Monoclinic Sr3FeGe2O8 from first principles

The starting structure is that of Sr3MgSi2O8 (C2/c), with Mg replaced by Fe, and Si replaced by Ge.

VASP relaxed the atoms and the lattice in PBE+U, with PBE PAW potentials (O, Fe_pv, Ge_d, Sr_sv), a 520 eV cutoff, Gaussian smearing of 0.05 eV, U = 5.3 eV on Fe d and 5×5×2 k-points along the computed cell's own vectors. r2SCAN was run once at that geometry, with no U, from the same starting spins. The spins are collinear and spin–orbit coupling is left out, so no moment has an orbital part. An atom's moment is the part within a sphere round it, so the atoms' moments needn't add up to the cell's. In a test, such moments on V to Ni lay typically 0.2 to 0.4 μB from measured ordered moments. In a test, a search of spin orders like the one below ended with antiparallel spins for three in four known antiferromagnets, and with parallel ones for seven in eight ferromagnets.

Computing times, on virtual CPUs of a shared server
Method | k-points | Work | Runs | Total CPU time
PBE+U (VASP) | 5×5×2 | 1 cell of 28 atoms, relaxed | 5 | 7.6 h
r2SCAN (VASP) | 5×5×2 | 1 cell of 28 atoms, fixed geometry | 1 | 2.1 h
A total includes any relaxation, mostly from another method's geometry, and further runs for band edges, spin states, other properties or references, whose cells and meshes can differ.

The PBE+U formation energy is against the pure elements, each relaxed by the same method but with no U on Fe. It includes the fitted corrections of Wang et al. (2021) that the Materials Project uses: −0.687 eV for each O and −2.256 eV for each Fe. In a test on known compounds, such values lay typically 0.05 eV per atom from measured enthalpies, and over 0.18 in one case of ten. It doesn't show whether the crystal is stable against other compounds.

The crystal is monoclinic, C2/c (No. 15), with a = 9.784 Å, b = 5.703 Å, c = 14.292 Å, β = 90.0°. These and the sites are of the conventional cell, and the computed one has 28 atoms.

Element | Site | Position | Spin moment in PBE+U (μB) | Spin moment in r2SCAN (μB)
O | 8f | 0.0793, 0.2828, 0.4269 | 0.02 | 0.05
O | 8f | 0.1875, 0.0648, 0.0774 | 0.02 | 0.03
O | 8f | 0.1792, 0.3948, 0.2480 | 0.01 | 0.01
O | 8f | 0.4496, 0.2641, 0.1247 | 0.02 | 0.03
Fe | 4a | 0, 0, 0 | 3.74 | 3.63
Ge | 8f | 0.3417, 0.0166, 0.1408 | 0.02 | 0.02
Sr | 4e | 0, 0.0592, 1/4 | 0.00 | 0.00
Sr | 8f | 0.3260, 0.0185, 0.4148 | 0.00 | 0.00

Property | Method and value
Net spin moment of the 28-atom cell | PBE+U gives 8.00 μB, r2SCAN gives 8.00 μB
Formation energy | PBE+U gives −2.636 eV/atom
Volume | PBE+U gives 14.24 Å³ per atom

In PBE+U the state given has parallel spins, and a gap at the computed k-points. Its spins started with sizes of 5 μB on Fe. The crystal was first relaxed from a start with parallel spins, and one other pattern of signs was then tried at that geometry. The first state is the one given. The other had antiparallel spins that cancel, and lay within 1 meV per atom of Fe of it, above or below. So small a difference leaves the true order open. The relaxation kept the symmetry of the atoms and their starting spins. Any distortions of under 0.02 Å were then averaged out.